Relaxed structures: Rb8SeSTe2

In Rb8SeSTe2, every Rb atom was replaced by Cs or Tl. Each began in the structure of Rb8SeSTe2, and the atoms and the lattice relaxed within its symmetry.

Rb8SeSTe2 (P2/m), relaxed in HSE06 (VASP):
{"group": "P2/m", "cell": {"a": 10.093, "b": 5.834, "c": 10.105, "beta": 109.53}, "sites": [["Rb", "2m", 0.1379, 0, 0.3787], ["Rb", "2m", 0.3899, 0, 0.1253], ["Rb", "2n", 0.1444, 0.5, 0.8822], ["Rb", "2n", 0.39, 0.5, 0.635], ["S", "1e", 0.5, 0.5, 0], ["Se", "1g", 0.5, 0, 0.5], ["Te", "1a", 0, 0, 0], ["Te", "1f", 0, 0.5, 0.5]]}

Cs8SeSTe2 (P2/m), relaxed in PBEsol (VASP):
{"group": "P2/m", "cell": {"a": 10.382, "b": 5.996, "c": 10.409, "beta": 109.46}, "sites": [["Cs", "2m", 0.125, 0, 0.3895], ["Cs", "2m", 0.3791, 0, 0.1384], ["Cs", "2n", 0.1176, 0.5, 0.8548], ["Cs", "2n", 0.365, 0.5, 0.6106], ["S", "1f", 0, 0.5, 0.5], ["Se", "1g", 0.5, 0, 0.5], ["Te", "1a", 0, 0, 0], ["Te", "1e", 0.5, 0.5, 0]]}

Cs8SeSTe2 (P2/m), relaxed in r2SCAN (VASP):
{"group": "P2/m", "cell": {"a": 10.573, "b": 6.104, "c": 10.608, "beta": 109.44}, "sites": [["Cs", "2m", 0.1251, 0, 0.3896], ["Cs", "2m", 0.3792, 0, 0.1389], ["Cs", "2n", 0.1175, 0.5, 0.8543], ["Cs", "2n", 0.365, 0.5, 0.6104], ["S", "1f", 0, 0.5, 0.5], ["Se", "1g", 0.5, 0, 0.5], ["Te", "1a", 0, 0, 0], ["Te", "1e", 0.5, 0.5, 0]]}

Cs8SeSTe2 (P2/m), held on the lattice of Rb8SeSTe2, relaxed in HSE06 (VASP):
{"group": "P2/m", "cell": {"a": 10.093, "b": 5.834, "c": 10.105, "beta": 109.53}, "sites": [["Cs", "2m", 0.1384, 0, 0.3791], ["Cs", "2m", 0.3905, 0, 0.1254], ["Cs", "2n", 0.1453, 0.5, 0.8823], ["Cs", "2n", 0.3905, 0.5, 0.6354], ["S", "1e", 0.5, 0.5, 0], ["Se", "1g", 0.5, 0, 0.5], ["Te", "1a", 0, 0, 0], ["Te", "1f", 0, 0.5, 0.5]]}

Cs8SeSTe2 (P2/m), held on the lattice of Rb8SeSTe2, relaxed in PBEsol (VASP):
{"group": "P2/m", "cell": {"a": 9.959, "b": 5.751, "c": 9.96, "beta": 109.5}, "sites": [["Cs", "2m", 0.1387, 0, 0.3793], ["Cs", "2m", 0.3907, 0, 0.1252], ["Cs", "2n", 0.1458, 0.5, 0.8825], ["Cs", "2n", 0.3905, 0.5, 0.6356], ["S", "1e", 0.5, 0.5, 0], ["Se", "1g", 0.5, 0, 0.5], ["Te", "1a", 0, 0, 0], ["Te", "1f", 0, 0.5, 0.5]]}

Cs8SeSTe2 (P2/m), held on the lattice of Rb8SeSTe2, relaxed in r2SCAN (VASP):
{"group": "P2/m", "cell": {"a": 10.089, "b": 5.827, "c": 10.092, "beta": 109.5}, "sites": [["Cs", "2m", 0.139, 0, 0.3794], ["Cs", "2m", 0.3909, 0, 0.1254], ["Cs", "2n", 0.1461, 0.5, 0.8826], ["Cs", "2n", 0.3908, 0.5, 0.6356], ["S", "1e", 0.5, 0.5, 0], ["Se", "1g", 0.5, 0, 0.5], ["Te", "1a", 0, 0, 0], ["Te", "1f", 0, 0.5, 0.5]]}
